Orthorhombic AlWTiHf2N5 from first principles

This crystal was built from Cr2TiHf2N5 (Imm2; itself made from HfN by substitution) by replacing 50% of the Cr by W in an ordered pattern, then replacing Cr by Al.

Method
We optimised the atoms and lattice with plane-wave PBEsol in VASP, keeping the symmetry. For comparison we relaxed it with the machine-learned potential MACE-MPA-0.

Computing times, on virtual CPUs of a shared Intel Xeon server
Method | k-points | One run
PBEsol (VASP) | 11×11×11 | 2.5 min on 6 CPUs
r2SCAN (VASP) | 11×11×11 | 4.2 min on 6 CPUs
MACE-MPA-0 | n/a | under 1 s on 1 CPU
One run is the wall time to compute the 10-atom cell from scratch, at fixed geometry with those k-points, plus any analysis of its bands, orbitals and charges, which differs between methods.

The density of states is a broadened average over interpolated bands, and can be 20% or more from the value at the Fermi level itself.

Structure
data_AlWTiHf2N5
_symmetry_space_group_name_H-M 'Imm2'
_symmetry_Int_Tables_number 44
_cell_length_a 3.018
_cell_length_b 4.344
_cell_length_c 15.429
_cell_angle_alpha 90
_cell_angle_beta 90
_cell_angle_gamma 90
loop_
_atom_site_label
_atom_site_fract_x
_atom_site_fract_y
_atom_site_fract_z
N1 0.5 0 0.283
N2 0.5 0 0.1089
N3 0 0.5 0.4039
N4 0 0.5 0.201
N5 0 0.5 0.0021
Ti1 0 0 0.6019
W1 0 0 0.8039
Al1 0 0 0.1971
Hf1 0 0 0.0036
Hf2 0 0 0.3947

Properties
Method | Formation energy (eV/atom) | Volume per atom (Å³) | Bulk modulus (GPa) | Density of states at E_F (states/eV per atom)
PBEsol | −1.410 | 10.12 | n/a | 0.39
MACE-MPA-0 | −1.246 | 10.51 | 256 | n/a

It has no band gap in PBEsol, and the states at the Fermi level are mainly Ti d and W d.

Stability
At 0 K, MACE-MPA-0 finds it unstable, with imaginary vibration in a supercell of 80 atoms (down to 81i cm⁻¹).